Monoclinic Sc6Lu2InS3 from first principles

This crystal was derived from Sc2InS (R-3m) by replacing 66.7% of the In by Ga in an ordered pattern, then replacing Ga by Lu.

We optimised the atoms and lattice with plane-wave r2SCAN, keeping the symmetry. For comparison we relaxed it with the hybrid HSE06, PBEsol and the machine-learned potential MACE-MPA-0.

Computing times, on virtual CPUs of a shared AMD EPYC server
Method | k-points | One run
r2SCAN | 6×6×4 | 95 s on 1 CPU
PBEsol | 6×6×4 | 66 s on 1 CPU
r2SCAN+rVV10 | 6×6×4 | 70 s on 1 CPU
HSE06 | 6×6×4 | 86 s on 8 CPUs
MACE-MPA-0 | n/a | under 1 s on 1 CPU
One run is the wall time to compute the 12-atom cell from scratch, at fixed geometry with those k-points, plus any analysis of its bands, orbitals and charges, which differs between methods.

The formation energy's elemental references include the S8 molecule. HSE06 tends to make a metal's bands too wide and its moments too large, so a GGA is often nearer to measurement. The density of states is a broadened average over interpolated bands, and can be 20% or more from the value at the Fermi level itself.

data_Sc6Lu2InS3
_symmetry_space_group_name_H-M 'C2/m'
_symmetry_Int_Tables_number 12
_cell_length_a 6.029
_cell_length_b 10.453
_cell_length_c 8.661
_cell_angle_alpha 90
_cell_angle_beta 103.66
_cell_angle_gamma 90
loop_
_atom_site_label
_atom_site_fract_x
_atom_site_fract_y
_atom_site_fract_z
S1 0 0.1698 0.5
S2 0 0.5 0.5
Sc1 0.2199 0 0.6814
Sc2 0.2663 0.1625 0.3138
Lu1 0 0.3341 0
In1 0 0 0

At 0 K, r2SCAN finds no imaginary vibration at the zone centre.

Property | r2SCAN | HSE06 | PBEsol | MACE-MPA-0
Formation energy (eV/atom) | −1.119 | −1.073 | −1.055 | −0.976
Volume per atom (Å³) | 22.10 | 22.22 | 21.20 | 22.19
Bulk modulus (GPa) | n/a | n/a | 68 | 62
Density of states within 0.4 eV of E_F (states/eV per atom) | 0.95 | 0.77 | 0.98 | n/a
Shear modulus (GPa) | n/a | n/a | 33 | 26
Debye temperature from elasticity (K) | n/a | n/a | 298 | 264
Highest phonon at Γ (cm⁻¹) | 363 | n/a | 375 | 344

It has no band gap in r2SCAN. It has none in HSE06 either.